Crystal record: Y2Rh2CoSn5 (Cmc21)

The starting structure is that of Tb2Rh3Sn5 (Cmc21), with the Rh on one of its sites replaced by Co, and Tb replaced by Y.

VASP relaxed the atoms and the lattice in PBE, with PBE PAW potentials (Co, Y_sv, Rh_pv, Sn_d), a 520 eV cutoff, Gaussian smearing of 0.1 eV and 6×4×6 k-points along the computed cell's own vectors. The spins are collinear and spin–orbit coupling is left out, so no moment has an orbital part. An atom's moment is the part within a sphere round it, so the atoms' moments needn't add up to the cell's.

Computing times, on virtual CPUs of a shared server
Method | k-points | Work | Runs | Total CPU time
PBE (VASP) | 6×4×6 | 1 cell of 20 atoms, relaxed | 3 | 11 h
A total includes any relaxation, mostly from another method's geometry, and further runs for band edges, spin states, other properties or references, whose cells and meshes can differ.

The PBE formation energy is against the pure elements, each relaxed by the same method, and has no fitted corrections. In a test on known compounds, such values lay typically 0.05 eV per atom from measured enthalpies, and over 0.18 in one case of ten. It doesn't show whether the crystal is stable against other compounds.

The crystal is orthorhombic, Cmc21 (No. 36), with a = 4.386 Å, b = 26.514 Å, c = 7.205 Å. These and the sites are of the conventional cell, and the computed one has 20 atoms.

Element | Site | Position | Spin moment in PBE (μB)
Co | 4a | 0, 0.2234, 0.7353 | 0.00
Y | 4a | 0, 0.1728, 0.2442 | 0.00
Y | 4a | 0, 0.4753, 0.2642 | 0.00
Rh | 4a | 0, 0.0497, 0.4859 | 0.00
Rh | 4a | 0, 0.6080, 0.0157 | 0.00
Sn | 4a | 0, 0.1236, 0.7635 | 0.00
Sn | 4a | 0, 0.2927, 0.4490 | 0.00
Sn | 4a | 0, 0.5969, 0.3889 | 0.00
Sn | 4a | 0, 0.0485, 0.0992 | 0.00
Sn | 4a | 0, 0.2882, 0.0263 | 0.00

Net spin moment of the 20-atom cell: PBE gives 0.00 μB
Formation energy: PBE gives −0.597 eV/atom
Volume: PBE gives 20.95 Å³ per atom

In PBE the state given has no atom with a moment of 0.1 μB or more, and no gap or one of under 0.1 eV. Its spins started with sizes of 2.5 μB on Co. The crystal was first relaxed from a start with parallel spins, and one other pattern of signs was then tried at that geometry. That ended with much the same moments as the first. An order that wasn't tried may lie lower. The relaxation kept the symmetry of the atoms and their starting spins. Any distortions of under 0.02 Å were then averaged out.